Relaxed structures: AlBNAs

In AlBNAs, every B atom was replaced by P or Ga. Each began in the structure of AlBNAs, and the atoms and the lattice relaxed within its symmetry.

AlGaNAs (P-6m2), unstable to distortion according to a learned potential, relaxed in PBE+D3(BJ) (VASP) (doubtful):
{"group": "P-6m2", "cell": {"a": 3.701, "c": 6.7}, "sites": [["Al", "1a", 0, 0, 0], ["As", "1d", "1/3", "2/3", 0.5], ["Ga", "1b", 0, 0, 0.5], ["N", "1e", "2/3", "1/3", 0]]}

AlPNAs (P-6m2), held on the lattice of AlBNAs, relaxed in PBE+D3(BJ) (VASP):
{"group": "P-6m2", "cell": {"a": 3.253, "c": 6.506}, "sites": [["Al", "1a", 0, 0, 0], ["As", "1d", "1/3", "2/3", 0.5], ["N", "1e", "2/3", "1/3", 0], ["P", "1b", 0, 0, 0.5]]}
